Computed properties of Sr2IrAuIn4 (Amm2)

The starting structure is a calculated one from the Open Quantum Materials Database.

Method
Structure relaxed by r2SCAN in our DFT code. Relaxed separately: PBEsol (our DFT code) and the machine-learned potential PET-OMat-S.

Computing times, on virtual CPUs of a shared AMD EPYC server
Method | k-points | One run
r2SCAN (our DFT code) | 4×8×8 | 2.3 min on 1 CPU
r2SCAN (VASP) | 4×8×8 | not given
PBEsol (our DFT code) | 4×8×8 | 87 s on 1 CPU
r2SCAN+SOC (our DFT code) | 4×8×8 | 3.2 min on 2 CPUs
HSE06 (our DFT code) | 4×8×8 | 1.8 min on 8 CPUs
HISS (our DFT code) | 4×8×8 | 80 s on 8 CPUs
PET-OMat-S | n/a | under 1 s on 1 CPU
One run is the wall time to compute the 8-atom cell from scratch, at fixed geometry with those k-points, plus any analysis of its bands, orbitals and charges, which differs between methods.

The density of states is a broadened average over interpolated bands, and can be 20% or more from the value at the Fermi level itself.

Structure
The crystal is orthorhombic (Amm2). Its primitive cell in JSON:
{"lattice_angstrom": [[7.937, 0.0, 0.0], [0.0, 2.2543, 5.5879], [0.0, -2.2543, 5.5879]], "species": ["Sr", "Sr", "In", "In", "In", "In", "Ir", "Au"], "fractional": [[0.0, 0.0018, 0.0018], [0.5, 0.1237, 0.1237], [0.1885, 0.7145, 0.7145], [0.8115, 0.7145, 0.7145], [0.2959, 0.4105, 0.4105], [0.7041, 0.4105, 0.4105], [0.0, 0.2799, 0.2799], [0.5, 0.8406, 0.8406]]}

Properties
Property | r2SCAN | PBEsol | PET-OMat-S
Formation energy (eV/atom) | −0.581 | −0.490 | −0.484
Volume per atom (Å³) | 25.00 | 24.17 | 25.57
Bulk modulus (GPa) | n/a | 58 | 50
Density of states at E_F (states/eV per atom) | 0.48 | 0.50 | n/a
Shear modulus (GPa) | n/a | 28 | 22
Debye temperature from elasticity (K) | n/a | 206 | 185

It has no band gap in r2SCAN. It has none in HSE06 or HISS either.

Stability
At 0 K, PBEsol finds no imaginary vibration at the zone centre.